Relaxed structures: SrCuPtGe2

In SrCuPtGe2, one Ge atom in 10 was replaced by Si or Bi. All runs used one cell of 25 atoms, in which the atoms and the lattice relaxed.

SrCuPtGe2 (I-4m2), relaxed in BEEF-vdW (VASP):
{"group": "I-4m2", "cell": {"a": 4.402, "c": 10.413}, "sites": [["Cu", "2d", 0, 0.5, 0.75], ["Ge", "4e", 0, 0, 0.3719], ["Pt", "2c", 0, 0.5, 0.25], ["Sr", "2a", 0, 0, 0]]}

SrCuPtGe2 (I-4m2), relaxed in HSE06 (our DFT code):
{"group": "I-4m2", "cell": {"a": 4.348, "c": 10.241}, "sites": [["Cu", "2d", 0, 0.5, 0.75], ["Ge", "4e", 0, 0, 0.3717], ["Pt", "2c", 0, 0.5, 0.25], ["Sr", "2a", 0, 0, 0]]}

Si substituting for Ge in SrCuPtGe2 (I-4m2), 1 in 10, relaxed in r2SCAN (our DFT code):
25
Lattice="6.474 2.1583 5.1387 2.1598 -6.4804 -5.1387 6.474 2.1583 -5.1387" pbc="T T T"
Pt 6.525 -4.4 -7.721
Cu 8.633 -2.162 -7.707
Sr 2.19 -6.461 -5.138
Sr 6.49 -2.193 -5.141
Sr 10.776 -2.131 -5.141
Ge 4.316 -0.001 -3.941
Ge 4.326 -4.28 -3.789
Ge 8.577 0.015 -3.794
Ge 12.94 -0.044 -3.789
Pt 8.633 -2.162 -2.571
Pt 4.268 -2.083 -2.583
Cu 6.389 -0.047 -2.576
Cu 6.522 -4.414 -2.546
Cu 10.744 0.089 -2.546
Pt 8.768 2.196 -2.527
Ge 6.455 -2.211 -1.342
Ge 2.104 -2.147 -1.341
Ge 10.811 -2.113 -1.342
Ge 6.529 2.145 -1.341
Si 10.79 2.157 -1.309
Sr 4.316 -0.001 0.001
Sr 8.602 -0.021 0.001
Ge 6.53 2.141 1.345
Pt 6.338 -0.04 2.612
Cu 8.717 2.203 2.562

Si substituting for Ge in SrCuPtGe2 (I-4m2), 1 in 10, relaxed in PBEsol (our DFT code):
25
Lattice="6.4279 2.1435 5.1006 2.144 -6.4346 -5.1006 6.4279 2.1435 -5.1006" pbc="T T T"
Pt 6.474 -4.364 -7.66
Cu 8.571 -2.146 -7.649
Sr 2.171 -6.419 -5.1
Sr 6.441 -2.174 -5.103
Sr 10.702 -2.118 -5.103
Ge 4.286 -0.001 -3.913
Ge 4.295 -4.25 -3.772
Ge 8.515 0.015 -3.777
Ge 12.848 -0.043 -3.772
Pt 4.241 -2.072 -2.559
Pt 8.571 -2.146 -2.551
Cu 6.349 -0.046 -2.554
Cu 6.473 -4.374 -2.53
Cu 10.67 0.082 -2.53
Pt 8.696 2.178 -2.514
Ge 6.41 -2.196 -1.319
Ge 2.089 -2.131 -1.321
Ge 10.733 -2.097 -1.319
Ge 6.482 2.13 -1.321
Si 10.713 2.143 -1.298
Sr 4.286 -0.001 0.001
Sr 8.544 -0.018 0.001
Ge 6.484 2.127 1.323
Cu 8.65 2.188 2.547
Pt 6.303 -0.036 2.587

Si substituting for Ge in SrCuPtGe2 (I-4m2), 1 in 10, relaxed in BEEF-vdW (VASP):
25
Lattice="6.5941 2.199 5.1726 2.1987 -6.5989 -5.1726 6.5941 2.199 -5.1726" pbc="T T T"
Pt 6.635 -4.468 -7.774
Cu 8.793 -2.2 -7.758
Sr 2.224 -6.585 -5.172
Sr 6.605 -2.227 -5.176
Sr 10.98 -2.174 -5.176
Ge 4.396 0 -3.971
Ge 4.402 -4.367 -3.824
Ge 8.746 0.015 -3.832
Ge 13.183 -0.033 -3.824
Cu 6.632 -4.487 -2.557
Pt 8.793 -2.2 -2.59
Pt 4.356 -2.132 -2.601
Cu 6.523 -0.038 -2.596
Cu 10.953 0.086 -2.557
Pt 8.936 2.229 -2.536
Ge 2.147 -2.187 -1.343
Ge 6.578 -2.242 -1.341
Ge 11.007 -2.158 -1.341
Ge 6.645 2.187 -1.343
Si 10.99 2.199 -1.315
Sr 4.396 0 -0.001
Sr 8.767 -0.015 0.001
Ge 6.641 2.183 1.341
Pt 6.45 -0.031 2.636
Cu 8.864 2.237 2.577

Si substituting for Ge in SrCuPtGe2 (I-4m2), 1 in 10, relaxed in HSE06 (our DFT code):
25
Lattice="6.5121 2.1726 5.0969 2.1726 -6.5234 -5.0969 6.5121 2.1726 -5.0969" pbc="T T T"
Pt 6.565 -4.422 -7.658
Cu 8.684 -2.177 -7.642
Sr 2.199 -6.508 -5.096
Sr 6.525 -2.202 -5.099
Sr 10.843 -2.151 -5.099
Ge 4.342 -0.001 -3.901
Ge 4.349 -4.312 -3.765
Ge 8.63 0.014 -3.766
Ge 13.02 -0.041 -3.765
Pt 4.291 -2.104 -2.561
Cu 6.555 -4.437 -2.534
Pt 8.684 -2.177 -2.549
Cu 6.431 -0.042 -2.548
Cu 10.813 0.083 -2.534
Pt 8.822 2.21 -2.508
Ge 2.117 -2.164 -1.324
Ge 6.494 -2.223 -1.328
Ge 10.874 -2.13 -1.328
Ge 6.567 2.162 -1.324
Si 10.854 2.171 -1.303
Sr 4.342 -0.001 -0.001
Sr 8.657 -0.017 0.001
Ge 6.566 2.156 1.331
Cu 8.764 2.213 2.549
Pt 6.373 -0.04 2.589

Bi substituting for Ge in SrCuPtGe2 (I-4m2), 1 in 10, relaxed in r2SCAN (our DFT code):
25
Lattice="6.6065 2.1227 5.1874 2.262 -6.5482 -5.1874 6.6065 2.1227 -5.1874" pbc="T T T"
Cu 8.851 -2.249 -7.762
Pt 6.435 -4.428 -7.745
Ge 8.635 -4.441 -6.512
Sr 11.032 -2.311 -5.242
Sr 6.669 -2.186 -5.242
Ge 4.494 -4.374 -3.786
Ge 8.866 -0.06 -3.824
Ge 13.207 -0.124 -3.786
Ge 4.416 -0.036 -3.747
Cu 6.7 -4.041 -2.715
Cu 11.001 -0.457 -2.715
Pt 8.354 2.117 -2.72
Pt 4.66 -2.193 -2.558
Pt 8.851 -2.249 -2.556
Cu 6.662 -0.079 -2.559
Bi 11.023 2.087 -1.519
Ge 2.46 -2.179 -1.324
Ge 10.978 -2.365 -1.208
Ge 6.724 -2.133 -1.208
Sr 8.881 -0.05 -0.025
Sr 13.165 4.224 -0.025
Sr 4.416 -0.036 0.071
Ge 6.573 2.11 1.363
Pt 7.086 -0.066 2.468
Cu 8.777 2.13 2.629

Bi substituting for Ge in SrCuPtGe2 (I-4m2), 1 in 10, relaxed in PBEsol (our DFT code):
25
Lattice="6.5558 2.1151 5.1451 2.239 -6.507 -5.1451 6.5558 2.1151 -5.1451" pbc="T T T"
Pt 6.388 -4.408 -7.684
Cu 8.779 -2.228 -7.698
Ge 8.559 -4.401 -6.435
Sr 10.947 -2.289 -5.199
Sr 6.611 -2.168 -5.199
Ge 4.458 -4.34 -3.751
Ge 8.787 -0.054 -3.796
Ge 13.1 -0.117 -3.751
Ge 4.381 -0.032 -3.756
Cu 6.647 -4.001 -2.687
Cu 10.91 -0.456 -2.687
Pt 8.294 2.111 -2.69
Pt 4.614 -2.164 -2.539
Pt 8.779 -2.228 -2.538
Cu 6.585 -0.054 -2.544
Bi 10.937 2.083 -1.542
Ge 2.442 -2.171 -1.29
Ge 10.889 -2.36 -1.187
Ge 6.669 -2.097 -1.187
Sr 8.815 -0.044 -0.029
Sr 13.06 4.209 -0.029
Sr 4.381 -0.032 0.07
Ge 6.532 2.104 1.349
Pt 7.024 -0.06 2.455
Cu 8.734 2.105 2.601

Bi substituting for Ge in SrCuPtGe2 (I-4m2), 1 in 10, relaxed in BEEF-vdW (VASP):
25
Lattice="6.7327 2.1767 5.2351 2.2918 -6.6729 -5.2351 6.7327 2.1767 -5.2351" pbc="T T T"
Pt 6.564 -4.505 -7.819
Cu 9.01 -2.277 -7.829
Ge 8.792 -4.503 -6.553
Sr 11.229 -2.332 -5.282
Sr 15.71 -2.333 -5.266
Sr 6.791 -2.221 -5.282
Ge 9.013 -0.041 -3.859
Ge 4.571 -4.449 -3.822
Ge 13.45 -0.104 -3.822
Ge 4.498 -0.029 -3.808
Cu 6.82 -4.115 -2.736
Cu 11.2 -0.439 -2.736
Pt 8.521 2.181 -2.737
Pt 9.01 -2.277 -2.586
Pt 4.724 -2.225 -2.584
Cu 6.762 -0.04 -2.587
Bi 11.231 2.148 -1.533
Ge 2.496 -2.227 -1.317
Ge 11.182 -2.405 -1.225
Ge 6.839 -2.148 -1.225
Sr 9.043 -0.044 -0.031
Sr 4.498 -0.029 0.06
Ge 6.716 2.161 1.376
Pt 7.207 -0.062 2.498
Cu 8.967 2.16 2.648

Bi substituting for Ge in SrCuPtGe2 (I-4m2), 1 in 10, relaxed in HSE06 (our DFT code):
25
Lattice="6.6478 2.1208 5.1512 2.2875 -6.5776 -5.1512 6.6478 2.1208 -5.1512" pbc="T T T"
Pt 6.474 -4.443 -7.689
Cu 8.914 -2.271 -7.716
Ge 8.698 -4.496 -6.487
Sr 11.11 -2.334 -5.207
Sr 6.718 -2.209 -5.207
Ge 4.531 -4.405 -3.762
Ge 8.942 -0.069 -3.813
Ge 13.297 -0.138 -3.762
Ge 4.446 -0.043 -3.688
Cu 6.746 -4.097 -2.682
Cu 11.082 -0.445 -2.682
Pt 8.416 2.109 -2.693
Cu 6.751 -0.134 -2.559
Pt 8.914 -2.271 -2.538
Pt 4.706 -2.221 -2.538
Bi 11.094 2.078 -1.484
Ge 2.482 -2.168 -1.336
Ge 11.05 -2.369 -1.19
Ge 6.778 -2.174 -1.19
Sr 8.94 -0.06 -0.018
Sr 13.248 4.215 -0.018
Sr 4.446 -0.043 0.058
Ge 6.598 2.104 1.339
Pt 7.124 -0.074 2.458
Cu 8.789 2.168 2.592
